Trigonal Ge2Au2Te5 from first principles

This crystal was modelled from Ge2Sb2Te5 (P-3m1) by replacing Sb by Au, then rearranging the Ge and Au atoms into a pattern of space group P3m1.

Method
VASP relaxed the cell in PBEsol, with PBE PAW potentials (Ge_d, Te, Au), a 500 eV cutoff, Gaussian smearing of 0.1 eV. A copy was also relaxed with the machine-learned potential PET-MAD-S 1.6.

Computing times, on virtual CPUs of a shared server
Method | k-points | One run
PBEsol (VASP) | 9×9×1 | 2.7 min on 8 CPUs
r2SCAN (VASP) | 9×9×1 | 21 min on 8 CPUs
PET-MAD-S 1.6 | n/a | under 1 s on 1 CPU
One run is the wall time to compute the 18-atom cell from scratch, at fixed geometry with those k-points, plus any analysis of its bands, orbitals and charges, which differs between methods.

A machine-learned potential finds that this structure, once disturbed, distorts and gains at least 15 meV per atom. The density of states is a broadened average over interpolated bands, and can be 20% or more from the value at the Fermi level itself.

Structure
The crystal is trigonal (P3m1). Its primitive cell in extended XYZ format, in Å:
18
Lattice="3.5519 0 -2.0507 -3.5519 0 -2.0507 0 31.1797 0" pbc="T T T"
Ge -1.184 14.063 -2.051
Ge 1.184 17.578 -2.051
Ge 0 10.47 0
Ge 0 4.743 0
Au -1.184 29.281 -2.051
Au 1.184 1.38 -2.051
Au 0 26.042 0
Au 0 20.944 0
Te 0 30.894 0
Te 0 16.041 0
Te 1.184 12.558 -2.051
Te 1.184 27.699 -2.051
Te -1.184 2.803 -2.051
Te -1.184 19.437 -2.051
Te -1.184 9.013 -2.051
Te -1.184 24.576 -2.051
Te 1.184 6.223 -2.051
Te 1.184 22.462 -2.051

Stability
At 0 K, PET-MAD-S 1.6 finds it unstable, with imaginary vibration at the zone centre (down to 67i cm⁻¹).

Properties
Method | Formation energy (eV/atom) | Volume per atom (Å³) | Density of states within 0.4 eV of E_F (states/eV per atom)
PBEsol | −0.079 | 25.23 | 0.42
PET-MAD-S 1.6 | −0.025 | 26.90 | n/a

It has no band gap in PBEsol.